Orthorhombic NaBiS2 from first principles

This crystal was derived from NaBiS2 (I41/amd) by rearranging the Na and Bi atoms into a pattern of space group Cccm.

The geometry is from PBEsol (our DFT code, 420 eV cutoff) under symmetry constraints. Single-point runs followed with the hybrid HSE06@PBE (GPAW).

Computing times, on virtual CPUs of a shared Intel Xeon (Granite Rapids) server
Method | k-points | One run
PBEsol (our DFT code) | 4×4×3 | 83 s on 1 CPU
r2SCAN+D3(BJ) (our DFT code) | 4×4×3 | 50 s on 1 CPU
HSE06@PBE (GPAW) | 2×2×2 | not given
One run is the wall time to compute the 16-atom cell from scratch, at fixed geometry with those k-points, plus any analysis of its bands, orbitals and charges, which differs between methods.

A machine-learned potential finds that this structure, once disturbed, distorts and gains at least 5 meV per atom. Spin-orbit coupling is left out of the properties listed below, though the crystal holds Bi. The formation energy's elemental references include the S8 molecule.

Band gap (eV): PBEsol gives 0.91, HSE06@PBE gives 1.35
Formation energy (eV/atom): PBEsol gives −0.774
Volume per atom (Å³): PBEsol gives 23.13
Bulk modulus (GPa): PBEsol gives 48

In PBEsol the gap is nearly direct in this ordered cell; the valence edge is mainly S p; the conduction edge is mainly Bi p.

The measured band gap is 1.4 eV (Huang et al., 2022; one of 2 reports; on samples of about this composition whose sites are disordered), while HSE06@PBE gives 1.35 eV.

At 0 K, PBEsol finds it unstable, with imaginary vibration at the zone centre (down to 58i cm⁻¹). In PBEsol another ordering, of space group C2/m, lies 12 meV/atom lower.

The crystal is orthorhombic (Cccm). Its primitive cell in POSCAR format:
NaBiS2
1.0
-2.8404 2.8404 5.7667
2.8404 -2.8404 5.7667
5.6495 5.6495 0
Na Bi S
4 4 8
Direct
0 0 0
0.5 0.5 0.5
0.5 0 0.25
0.5 0 0.75
0 0.5 0.75
0 0.5 0.25
0.5 0.5 0
0 0 0.5
0.2451 0.7451 0.25
0.7549 0.2549 0.75
0.7549 0.2549 0.25
0.2451 0.7451 0.75
0.7465 0.7368 0
0.2368 0.2465 0.5
0.2535 0.2632 0
0.7632 0.7535 0.5